Relaxed structures: GeSiN2O

In GeSiN2O, one N atom in 12 (next to 2 Ge and 1 Si) was replaced by C or S. All runs used one cell of 30 atoms, in which the atoms and the lattice relaxed.

C substituting for N (next to 2 Ge and 1 Si) in GeSiN2O (Cm), 1 in 12, spin-polarized, relaxed in PBE (Quantum ESPRESSO):
30
Lattice="-2.8547 4.5651 5.0723 -2.8793 -4.6039 5.0937 5.6733 0.0035 5.0489" pbc="T T T"
O 1.072 -0.01 3.519
N -0.668 2.055 3.835
N -0.638 -2.123 3.889
Ge -0.904 1.569 5.624
Ge -0.877 -1.667 5.674
O -1.604 -0.055 5.848
O 4.181 0.019 5.918
N -2.077 -2.777 6.523
N 0.758 -1.821 6.52
C 0.758 1.831 6.503
N -2.072 2.691 6.531
Si -2.005 -3.019 8.235
Si 0.852 -1.614 8.236
Si -1.975 2.954 8.24
Si 0.876 1.562 8.302
O -4.643 -0.035 8.603
O 1.069 -0.034 8.654
N 2.174 -2.52 8.942
N -0.677 -2.102 8.927
N -0.652 2.082 8.982
N 2.199 2.485 8.967
Ge 1.964 -2.955 10.737
Ge -0.874 -1.638 10.718
Ge -0.874 1.639 10.764
Ge 1.98 2.951 10.751
O -1.518 0.001 11.006
N 0.753 -1.848 11.571
N 0.753 1.856 11.594
Si 0.824 -1.623 13.286
Si 0.849 1.564 13.295

S substituting for N (next to 2 Ge and 1 Si) in GeSiN2O (Cm), 1 in 12, relaxed in PBE (Quantum ESPRESSO):
30
Lattice="-2.8037 4.5907 5.0418 -2.9128 -4.7841 5.1542 5.615 0.0054 5.0405" pbc="T T T"
O 1.019 -0.028 3.44
N -0.645 2.075 3.819
N -0.621 -2.23 3.926
Ge -1.018 1.429 5.524
Ge -0.935 -1.756 5.708
O -1.782 -0.168 5.698
O 4.184 0.037 5.903
S 1.023 1.007 6.345
N -1.994 2.64 6.514
N -2.099 -2.905 6.551
N 0.702 -1.774 6.587
Si -1.931 2.937 8.222
Si -2.01 -3.186 8.259
Si 0.787 -1.701 8.327
Si 0.9 1.423 8.448
O -4.643 -0.145 8.582
N -0.722 -2.246 8.949
O 0.999 -0.149 8.934
N 2.12 -2.635 8.973
N -0.601 2.103 8.981
N 2.208 2.454 8.962
Ge 1.983 2.979 10.749
Ge 1.871 -3.082 10.764
Ge -1.034 -1.609 10.757
Ge -0.882 1.698 10.793
O -1.589 0.108 11.052
N 0.661 -1.978 11.594
N 0.765 1.88 11.603
Si 0.769 -1.75 13.294
Si 0.847 1.481 13.292
